Relaxed structures: Mo2STe3

One point defect at a time was put into Mo2STe3: Mo vacancy (site 4 of 4); Te vacancy (site 4 of 6); O interstitial. The perfect cell has 36 atoms. Its lattice was held, and the atoms relaxed.

A neutral Mo vacancy (site 4 of 4) in Mo2STe3 (P3m1), 36-atom cell, relaxed in r2SCAN+rVV10:
{"group": "P31m", "cell": {"a": 5.967, "c": 27.423}, "sites": [["Mo", "1a", 0, 0, 0.3784], ["Mo", "2b", "1/3", "2/3", 0.3784], ["Mo", "2b", "1/3", "2/3", 0.8772], ["Mo", "3c", 0, 0.6663, 0.1411], ["Mo", "3c", 0, 0.6664, 0.6137], ["S", "1a", 0, 0, 0.1935], ["S", "2b", "1/3", "2/3", 0.1936], ["S", "3c", 0, 0.6667, 0.4306], ["Te", "1a", 0, 0, 0.0735], ["Te", "1a", 0, 0, 0.5469], ["Te", "1a", 0, 0, 0.6804], ["Te", "2b", "1/3", "2/3", 0.0732], ["Te", "2b", "1/3", "2/3", 0.5469], ["Te", "2b", "1/3", "2/3", 0.6807], ["Te", "3c", 0, 0.6667, 0.3106], ["Te", "3c", 0, 0.6836, 0.8106], ["Te", "3c", 0, 0.685, 0.9435]]}

A neutral Mo vacancy (site 4 of 4) in Mo2STe3 (P3m1), 36-atom cell, relaxed in rVV10:
{"group": "P31m", "cell": {"a": 6.062, "c": 27.491}, "sites": [["Mo", "1a", 0, 0, 0.6216], ["Mo", "2b", "1/3", "2/3", 0.1227], ["Mo", "2b", "1/3", "2/3", 0.6216], ["Mo", "3c", 0, 0.3338, 0.3865], ["Mo", "3c", 0, 0.3339, 0.8582], ["S", "1a", 0, 0, 0.8056], ["S", "2b", "1/3", "2/3", 0.8055], ["S", "3c", 0, 0.3333, 0.569], ["Te", "1a", 0, 0, 0.3189], ["Te", "1a", 0, 0, 0.4542], ["Te", "1a", 0, 0, 0.927], ["Te", "2b", "1/3", "2/3", 0.3185], ["Te", "2b", "1/3", "2/3", 0.4543], ["Te", "2b", "1/3", "2/3", 0.9273], ["Te", "3c", 0, 0.3171, 0.0554], ["Te", "3c", 0, 0.3185, 0.1903], ["Te", "3c", 0, 0.3333, 0.6905]]}

A neutral Te vacancy (site 4 of 6) in Mo2STe3 (P3m1), 36-atom cell, spin-polarized, relaxed in r2SCAN+rVV10:
{"group": "P31m", "cell": {"a": 5.967, "c": 27.423}, "sites": [["Mo", "1a", 0, 0, 0.3784], ["Mo", "1a", 0, 0, 0.8779], ["Mo", "2b", "1/3", "2/3", 0.3782], ["Mo", "2b", "1/3", "2/3", 0.8776], ["Mo", "3c", 0, 0.6316, 0.615], ["Mo", "3c", 0, 0.6667, 0.1407], ["S", "1a", 0, 0, 0.193], ["S", "2b", "1/3", "2/3", 0.193], ["S", "3c", 0, 0.6666, 0.4306], ["Te", "1a", 0, 0, 0.0731], ["Te", "1a", 0, 0, 0.6716], ["Te", "2b", "1/3", "2/3", 0.0731], ["Te", "2b", "1/3", "2/3", 0.5452], ["Te", "2b", "1/3", "2/3", 0.6845], ["Te", "3c", 0, 0.6663, 0.9444], ["Te", "3c", 0, 0.6668, 0.3105], ["Te", "3c", 0, 0.6677, 0.8108]]}

A neutral Te vacancy (site 4 of 6) in Mo2STe3 (P3m1), 36-atom cell, spin-polarized, relaxed in rVV10:
{"group": "P31m", "cell": {"a": 6.062, "c": 27.491}, "sites": [["Mo", "1a", 0, 0, 0.1218], ["Mo", "1a", 0, 0, 0.6215], ["Mo", "2b", "1/3", "2/3", 0.1222], ["Mo", "2b", "1/3", "2/3", 0.6217], ["Mo", "3c", 0, 0.3333, 0.8588], ["Mo", "3c", 0, 0.3768, 0.3853], ["S", "1a", 0, 0, 0.8061], ["S", "2b", "1/3", "2/3", 0.8061], ["S", "3c", 0, 0.3333, 0.569], ["Te", "1a", 0, 0, 0.3303], ["Te", "1a", 0, 0, 0.9274], ["Te", "2b", "1/3", "2/3", 0.3139], ["Te", "2b", "1/3", "2/3", 0.4566], ["Te", "2b", "1/3", "2/3", 0.9274], ["Te", "3c", 0, 0.3319, 0.1899], ["Te", "3c", 0, 0.333, 0.6905], ["Te", "3c", 0, 0.3338, 0.0544]]}

A neutral O interstitial in Mo2STe3 (P3m1), 36-atom cell, spin-polarized, relaxed in r2SCAN+rVV10:
{"group": "P31m", "cell": {"a": 5.967, "c": 27.423}, "sites": [["Mo", "3c", 0, 0.3324, 0.143], ["Mo", "3c", 0, 0.3335, 0.614], ["Mo", "3c", 0, 0.6662, 0.8755], ["Mo", "3c", 0, 0.6667, 0.3791], ["O", "1a", 0, 0, 0.9878], ["S", "3c", 0, "1/3", 0.4313], ["S", "3c", 0, 0.6663, 0.1952], ["Te", "3c", 0, 0.3241, 0.9456], ["Te", "3c", 0, 0.3322, 0.8087], ["Te", "3c", 0, 0.3333, 0.3112], ["Te", "3c", 0, 0.6647, 0.0752], ["Te", "3c", 0, 0.6668, 0.5472], ["Te", "3c", 0, 0.6668, 0.6808]]}

A neutral O interstitial in Mo2STe3 (P3m1), 36-atom cell, spin-polarized, relaxed in rVV10:
{"group": "P31m", "cell": {"a": 6.062, "c": 27.491}, "sites": [["Mo", "3c", 0, 0.3331, 0.1244], ["Mo", "3c", 0, 0.3333, 0.6212], ["Mo", "3c", 0, 0.6665, 0.3864], ["Mo", "3c", 0, 0.6682, 0.8563], ["O", "1a", 0, 0, 0.007], ["S", "3c", 0, 0.3345, 0.804], ["S", "3c", 0, 0.6667, 0.5686], ["Te", "3c", 0, 0.3333, 0.3187], ["Te", "3c", 0, 0.3333, 0.4541], ["Te", "3c", 0, 0.3354, 0.9253], ["Te", "3c", 0, 0.6667, 0.6901], ["Te", "3c", 0, 0.6676, 0.1921], ["Te", "3c", 0, 0.6744, 0.0536]]}
